Computed properties of Mn2Fe3 (Fmmm)

The starting structure is that of Fe (Im-3m), with 2/5 of the Fe replaced by Mn in one ordered arrangement.

How was it computed?
The DFT code relaxed the cell in PBEsol, with the DFT code's soft PAW datasets, plane waves to 420 eV, Gaussian smearing of 0.1 eV. A copy was also relaxed with the machine-learned potential PET-OMat-S.

Computing times, on virtual CPUs of a shared Intel Xeon (Granite Rapids) server
Method | k-points | One run
PBEsol | 17×17×17 | 1.9 min on 8 CPUs
PET-OMat-S | n/a | under 1 s on 1 CPU
One run is the wall time to compute the 5-atom cell from scratch, at fixed geometry with those k-points, plus any analysis of its bands, orbitals and charges, which differs between methods.

The density of states is a broadened average over interpolated bands, and can be 20% or more from the value at the Fermi level itself. The formation energy's elemental references include antiferromagnetic fcc Mn. The spins were started parallel, and another order may lie lower. The k-mesh alone can make changes of about 3% in the density of states, so its trend here is hardly resolved.

Where are the atoms?
data_Mn2Fe3
_symmetry_space_group_name_H-M 'Fmmm'
_symmetry_Int_Tables_number 69
_cell_length_a 2.768
_cell_length_b 3.92
_cell_length_c 19.776
_cell_angle_alpha 90
_cell_angle_beta 90
_cell_angle_gamma 90
loop_
_atom_site_label
_atom_site_fract_x
_atom_site_fract_y
_atom_site_fract_z
Mn1 0 0 0.2985
Fe1 0 0 0.1009
Fe2 0 0 0.5

What does the calculation predict?
Property | PBEsol | PET-OMat-S
Formation energy (eV/atom) | 0.048 | 0.031
Spin moment per atom (μB) | 1.58 | n/a
Volume per atom (Å³) | 10.73 | 11.30
Bulk modulus (GPa) | n/a | 151
Density of states at E_F (states/eV per atom) | 1.32 | n/a

It has no band gap in PBEsol, and the states at the Fermi level are mainly Mn d and Fe d.

What is known of its stability?
At 0 K, PET-OMat-S finds no imaginary vibration in a supercell of 80 atoms. In PBEsol it is unstable against its elements.